Crystal record: Mo3Ag2Cu3 (Amm2)

This crystal was modelled from Mo3Rh2Cu3 (Amm2; itself made from RhCu3 by substitution) by replacing Rh by Ag.

Method
We optimised the atoms and lattice with plane-wave PBEsol in our DFT code, keeping the symmetry. We then ran the hybrid HSE06 (our DFT code) on the result. For comparison we relaxed it with the machine-learned potential PET-MAD-S 1.6.

Computing times, on virtual CPUs of a shared Intel Xeon server
Method | k-points | One run
PBEsol (our DFT code) | 8×8×8 | 3.3 min on 1 CPU
r2SCAN (VASP) | 8×8×8 | not given
HSE06 (our DFT code) | 7×7×7 | 2.8 min on 8 CPUs
PET-MAD-S 1.6 | n/a | 1 s on 1 CPU
One run is the wall time to compute the 8-atom cell from scratch, at fixed geometry with those k-points, plus any analysis of its bands, orbitals and charges, which differs between methods.

HSE06 tends to make a metal's bands too wide and its moments too large, so a GGA is often nearer to measurement. The density of states is a broadened average over interpolated bands, and can be 20% or more from the value at the Fermi level itself.

Structure
The crystal is orthorhombic, Amm2 (No. 38), with a = 4.329 Å, b = 5.458 Å, c = 9.818 Å. Its sites are Cu 4d (0, 0.248, 0.419), 2b (1/2, 0, 0.833); Mo 2a (0, 0, 0.157), 4e (1/2, 0.225, 0.076); Ag 2b (1/2, 0, 0.339), 2a (0, 0, 0.682).

Properties
Formation energy (eV/atom): PBEsol gives 0.408, PET-MAD-S 1.6 gives 0.456
Volume per atom (Å³): PBEsol gives 14.50, PET-MAD-S 1.6 gives 14.87
Bulk modulus (GPa): PBEsol gives 163
Density of states at E_F (states/eV per atom): PBEsol gives 0.56, HSE06 gives 0.36
Shear modulus (GPa): PBEsol gives 31
Debye temperature from elasticity (K): PBEsol gives 244
Highest phonon at Γ (cm⁻¹): PBEsol gives 253, PET-MAD-S 1.6 gives 287

It has no band gap in PBEsol, and the states at the Fermi level are mainly Mo d. It has none in HSE06 either.

Stability
At 0 K, PET-MAD-S 1.6 finds almost no stiffness against one strain. In PBEsol it is unstable against its elements.